Relaxed structures: NiAsSe

In NiAsSe, one As atom in 8 was replaced by Si, P or Ge. All runs used one cell of 24 atoms, in which the atoms and the lattice relaxed.

NiAsSe (P213), relaxed in r2SCAN (VASP):
{"group": "P2_13", "cell": {"a": 5.842}, "sites": [["As", "4a", 0.1219, 0.1219, 0.1219], ["Ni", "4a", 0.0041, 0.9959, 0.4959], ["Se", "4a", 0.1207, 0.3793, 0.6207]]}

Si substituting for As in NiAsSe (P213), 1 in 8, relaxed in PBE (VASP):
{"group": "R3", "cell": {"a": 8.277, "c": 20.362}, "sites": [["As", "3a", 0, 0, 0.4389], ["As", "9b", 0.0829, 0.4144, 0.3531], ["As", "9b", 0.0843, 0.4145, 0.8542], ["Ni", "3a", 0, 0, 0.2486], ["Ni", "3a", 0, 0, 0.7478], ["Ni", "9b", 0.1642, 0.3353, 0.0841], ["Ni", "9b", 0.1678, 0.3414, 0.5838], ["Se", "3a", 0, 0, 0.0599], ["Se", "3a", 0, 0, 0.5607], ["Se", "9b", 0.0017, 0.7496, 0.3128], ["Se", "9b", 0.0033, 0.7531, 0.8132], ["Si", "3a", 0, 0, 0.9402]]}

Si substituting for As in NiAsSe (P213), 1 in 8, relaxed in r2SCAN (VASP):
{"group": "R3", "cell": {"a": 8.226, "c": 20.226}, "sites": [["As", "3a", 0, 0, 0.4394], ["As", "9b", 0.0838, 0.4136, 0.3529], ["As", "9b", 0.0851, 0.4135, 0.854], ["Ni", "3a", 0, 0, 0.2482], ["Ni", "3a", 0, 0, 0.7475], ["Ni", "9b", 0.1636, 0.3359, 0.0842], ["Ni", "9b", 0.1672, 0.3415, 0.5839], ["Se", "3a", 0, 0, 0.0597], ["Se", "3a", 0, 0, 0.5601], ["Se", "9b", 0.0034, 0.7505, 0.313], ["Se", "9b", 0.0046, 0.7537, 0.8135], ["Si", "3a", 0, 0, 0.9408]]}

P substituting for As in NiAsSe (P213), 1 in 8, relaxed in PBE (VASP):
{"group": "R3", "cell": {"a": 8.281, "c": 20.343}, "sites": [["As", "3a", 0, 0, 0.4397], ["As", "9b", 0.0836, 0.4147, 0.3537], ["As", "9b", 0.0844, 0.415, 0.8537], ["Ni", "3a", 0, 0, 0.2481], ["Ni", "3a", 0, 0, 0.7479], ["Ni", "9b", 0.1646, 0.3352, 0.0838], ["Ni", "9b", 0.1706, 0.3474, 0.5847], ["P", "3a", 0, 0, 0.9401], ["Se", "3a", 0, 0, 0.0569], ["Se", "3a", 0, 0, 0.5624], ["Se", "9b", 0.0033, 0.7523, 0.313], ["Se", "9b", 0.0043, 0.753, 0.8128]]}

P substituting for As in NiAsSe (P213), 1 in 8, relaxed in r2SCAN (VASP):
{"group": "R3", "cell": {"a": 8.232, "c": 20.203}, "sites": [["As", "3a", 0, 0, 0.4401], ["As", "9b", 0.0846, 0.4139, 0.3535], ["As", "9b", 0.0853, 0.4141, 0.8535], ["Ni", "3a", 0, 0, 0.2478], ["Ni", "3a", 0, 0, 0.7476], ["Ni", "9b", 0.164, 0.3358, 0.0839], ["Ni", "9b", 0.1697, 0.347, 0.5848], ["P", "3a", 0, 0, 0.9407], ["Se", "3a", 0, 0, 0.0567], ["Se", "3a", 0, 0, 0.5616], ["Se", "9b", 0.0048, 0.753, 0.3131], ["Se", "9b", 0.0057, 0.7536, 0.813]]}

Ge substituting for As in NiAsSe (P213), 1 in 8, relaxed in PBE (VASP):
{"group": "R3", "cell": {"a": 8.308, "c": 20.363}, "sites": [["As", "3a", 0, 0, 0.438], ["As", "9b", 0.0835, 0.415, 0.3532], ["As", "9b", 0.0844, 0.4149, 0.8544], ["Ge", "3a", 0, 0, 0.9386], ["Ni", "3a", 0, 0, 0.2488], ["Ni", "3a", 0, 0, 0.7482], ["Ni", "9b", 0.0003, 0.497, 0.2499], ["Ni", "9b", 0.1641, 0.3354, 0.0842], ["Se", "3a", 0, 0, 0.0629], ["Se", "3a", 0, 0, 0.5599], ["Se", "9b", 0.0031, 0.7499, 0.3129], ["Se", "9b", 0.0035, 0.7523, 0.8134]]}

Ge substituting for As in NiAsSe (P213), 1 in 8, relaxed in r2SCAN (VASP):
{"group": "R3", "cell": {"a": 8.251, "c": 20.233}, "sites": [["As", "3a", 0, 0, 0.4387], ["As", "9b", 0.0843, 0.4142, 0.353], ["As", "9b", 0.0852, 0.4139, 0.8541], ["Ge", "3a", 0, 0, 0.9392], ["Ni", "3a", 0, 0, 0.2484], ["Ni", "3a", 0, 0, 0.7478], ["Ni", "9b", 0.1631, 0.3339, 0.5833], ["Ni", "9b", 0.1635, 0.3359, 0.0843], ["Se", "3a", 0, 0, 0.0623], ["Se", "3a", 0, 0, 0.5594], ["Se", "9b", 0.0045, 0.7506, 0.3131], ["Se", "9b", 0.0048, 0.753, 0.8136]]}
